Relaxed structures: MoZnInF6

In MoZnInF6, every Zn atom was replaced by Cd or Hg. Each began in the structure of MoZnInF6, and the atoms and the lattice relaxed within its symmetry.

MoZnInF6 (P312), spin-polarized, relaxed in LDA (GPAW):
{"group": "P312", "cell": {"a": 5.41, "c": 5.551}, "sites": [["F", "6l", 0.3314, 0.0306, 0.1897], ["In", "1d", "1/3", "2/3", 0.5], ["Mo", "1e", "2/3", "1/3", 0], ["Zn", "1a", 0, 0, 0]]}

MoZnInF6 (P312), spin-polarized, relaxed in r2SCAN+rVV10 (our DFT code):
{"group": "P312", "cell": {"a": 5.469, "c": 5.787}, "sites": [["F", "6l", 0.3302, 0.0305, 0.1864], ["In", "1d", "1/3", "2/3", 0.5], ["Mo", "1e", "2/3", "1/3", 0], ["Zn", "1a", 0, 0, 0]]}

MoZnInF6 (P312), spin-polarized, relaxed in mBEEF (VASP):
{"group": "P312", "cell": {"a": 5.529, "c": 5.966}, "sites": [["F", "6l", 0.3326, 0.0349, 0.1822], ["In", "1d", "1/3", "2/3", 0.5], ["Mo", "1e", "2/3", "1/3", 0], ["Zn", "1a", 0, 0, 0]]}

MoZnInF6 (P312), spin-polarized, relaxed in HISS (our DFT code):
{"group": "P312", "cell": {"a": 5.51, "c": 6.002}, "sites": [["F", "6l", 0.3321, 0.0348, 0.1787], ["In", "1d", "1/3", "2/3", 0.5], ["Mo", "1e", "2/3", "1/3", 0], ["Zn", "1a", 0, 0, 0]]}

MoCdInF6 (P312), spin-polarized, relaxed in PBEsol (our DFT code):
{"group": "P312", "cell": {"a": 5.841, "c": 5.477}, "sites": [["Cd", "1a", 0, 0, 0], ["F", "6l", 0.3587, 0.0455, 0.1973], ["In", "1d", "1/3", "2/3", 0.5], ["Mo", "1e", "2/3", "1/3", 0]]}

MoCdInF6 (P312), spin-polarized, relaxed in r2SCAN (our DFT code):
{"group": "P312", "cell": {"a": 5.849, "c": 5.517}, "sites": [["Cd", "1a", 0, 0, 0], ["F", "6l", 0.3567, 0.0454, 0.1975], ["In", "1d", "1/3", "2/3", 0.5], ["Mo", "1e", "2/3", "1/3", 0]]}

MoCdInF6 (P312), spin-polarized, relaxed in LDA (GPAW) (doubtful: it relaxed to a cell whose proportions differ from the given one's by over 8%):
{"group": "P312", "cell": {"a": 5.812, "c": 5.008}, "sites": [["Cd", "1a", 0, 0, 0], ["F", "6l", 0.3587, 0.0463, 0.2086], ["In", "1d", "1/3", "2/3", 0.5], ["Mo", "1e", "2/3", "1/3", 0]]}

MoCdInF6 (P312), spin-polarized, relaxed in r2SCAN+rVV10 (our DFT code) (doubtful: it relaxed to a cell whose proportions differ from the given one's by over 8%):
{"group": "P312", "cell": {"a": 5.867, "c": 5.257}, "sites": [["Cd", "1a", 0, 0, 0], ["F", "6l", 0.3564, 0.0469, 0.2057], ["In", "1d", "1/3", "2/3", 0.5], ["Mo", "1e", "2/3", "1/3", 0]]}

MoCdInF6 (P312), spin-polarized, relaxed in mBEEF (VASP):
{"group": "P312", "cell": {"a": 5.902, "c": 5.615}, "sites": [["Cd", "1a", 0, 0, 0], ["F", "6l", 0.3591, 0.0485, 0.1953], ["In", "1d", "1/3", "2/3", 0.5], ["Mo", "1e", "2/3", "1/3", 0]]}

MoCdInF6 (P312), spin-polarized, relaxed in HISS (our DFT code):
{"group": "P312", "cell": {"a": 5.839, "c": 5.761}, "sites": [["Cd", "1a", 0, 0, 0], ["F", "6l", 0.357, 0.0471, 0.189], ["In", "1d", "1/3", "2/3", 0.5], ["Mo", "1e", "2/3", "1/3", 0]]}

MoHgInF6 (P312), spin-polarized, unstable to distortion according to a learned potential, relaxed in PBEsol (our DFT code) (doubtful: two programs disagree under PBEsol):
{"group": "P312", "cell": {"a": 6.744, "c": 4.769}, "sites": [["F", "6l", 0.4452, 0.0911, 0.2234], ["Hg", "1a", 0, 0, 0], ["In", "1d", "1/3", "2/3", 0.5], ["Mo", "1e", "2/3", "1/3", 0]]}

MoHgInF6 (P312), spin-polarized, unstable to distortion according to a learned potential, relaxed in r2SCAN (our DFT code) (doubtful: two programs disagree under PBEsol):
{"group": "P312", "cell": {"a": 6.819, "c": 4.653}, "sites": [["F", "6l", 0.4484, 0.0914, 0.2268], ["Hg", "1a", 0, 0, 0], ["In", "1d", "1/3", "2/3", 0.5], ["Mo", "1e", "2/3", "1/3", 0]]}

MoHgInF6 (P312), spin-polarized, unstable to distortion according to a learned potential, relaxed in LDA (GPAW) (doubtful: it relaxed to a cell whose proportions differ from the given one's by over 8%):
{"group": "P312", "cell": {"a": 6.516, "c": 4.36}, "sites": [["F", "6l", 0.4338, 0.0882, 0.2394], ["Hg", "1a", 0, 0, 0], ["In", "1d", "1/3", "2/3", 0.5], ["Mo", "1e", "2/3", "1/3", 0]]}

MoHgInF6 (P312), spin-polarized, unstable to distortion according to a learned potential, relaxed in r2SCAN+rVV10 (our DFT code) (doubtful: it relaxed to a cell whose proportions differ from the given one's by over 8%):
{"group": "P312", "cell": {"a": 6.742, "c": 4.458}, "sites": [["F", "6l", 0.4417, 0.0892, 0.2335], ["Hg", "1a", 0, 0, 0], ["In", "1d", "1/3", "2/3", 0.5], ["Mo", "1e", "2/3", "1/3", 0]]}

MoHgInF6 (P312), spin-polarized, unstable to distortion according to a learned potential, relaxed in mBEEF (VASP):
{"group": "P312", "cell": {"a": 6.923, "c": 4.769}, "sites": [["F", "6l", 0.4553, 0.0943, 0.2228], ["Hg", "1a", 0, 0, 0], ["In", "1d", "1/3", "2/3", 0.5], ["Mo", "1e", "2/3", "1/3", 0]]}

MoHgInF6 (P312), spin-polarized, unstable to distortion according to a learned potential, relaxed in HISS (our DFT code):
{"group": "P312", "cell": {"a": 6.957, "c": 5.018}, "sites": [["F", "6l", 0.4632, 0.0975, 0.2129], ["Hg", "1a", 0, 0, 0], ["In", "1d", "1/3", "2/3", 0.5], ["Mo", "1e", "2/3", "1/3", 0]]}

MoHgInF6 (P312), held on the lattice of MoZnInF6, spin-polarized, relaxed in HSE06 (our DFT code):
{"group": "P312", "cell": {"a": 5.529, "c": 6.01}, "sites": [["F", "6l", 0.3673, 0.0387, 0.2013], ["Hg", "1a", 0, 0, 0], ["In", "1d", "1/3", "2/3", 0.5], ["Mo", "1e", "2/3", "1/3", 0]]}

MoHgInF6 (P312), held on the lattice of MoZnInF6, spin-polarized, relaxed in PBEsol (our DFT code):
{"group": "P312", "cell": {"a": 5.498, "c": 5.798}, "sites": [["F", "6l", 0.3747, 0.039, 0.2108], ["Hg", "1a", 0, 0, 0], ["In", "1d", "1/3", "2/3", 0.5], ["Mo", "1e", "2/3", "1/3", 0]]}

MoHgInF6 (P312), held on the lattice of MoZnInF6, spin-polarized, relaxed in r2SCAN (our DFT code):
{"group": "P312", "cell": {"a": 5.49, "c": 5.885}, "sites": [["F", "6l", 0.3686, 0.0356, 0.2092], ["Hg", "1a", 0, 0, 0], ["In", "1d", "1/3", "2/3", 0.5], ["Mo", "1e", "2/3", "1/3", 0]]}

MoHgInF6 (P312), held on the lattice of MoZnInF6, spin-polarized, relaxed in r2SCAN+rVV10 (our DFT code):
{"group": "P312", "cell": {"a": 5.469, "c": 5.787}, "sites": [["F", "6l", 0.3689, 0.0358, 0.2142], ["Hg", "1a", 0, 0, 0], ["In", "1d", "1/3", "2/3", 0.5], ["Mo", "1e", "2/3", "1/3", 0]]}

MoHgInF6 (P312), held on the lattice of MoZnInF6, spin-polarized, relaxed in mBEEF (VASP):
{"group": "P312", "cell": {"a": 5.529, "c": 5.966}, "sites": [["F", "6l", 0.3694, 0.0378, 0.2055], ["Hg", "1a", 0, 0, 0], ["In", "1d", "1/3", "2/3", 0.5], ["Mo", "1e", "2/3", "1/3", 0]]}

MoHgInF6 (P312), held on the lattice of MoZnInF6, spin-polarized, relaxed in HISS (our DFT code):
{"group": "P312", "cell": {"a": 5.51, "c": 6.001}, "sites": [["F", "6l", 0.3658, 0.0374, 0.2001], ["Hg", "1a", 0, 0, 0], ["In", "1d", "1/3", "2/3", 0.5], ["Mo", "1e", "2/3", "1/3", 0]]}
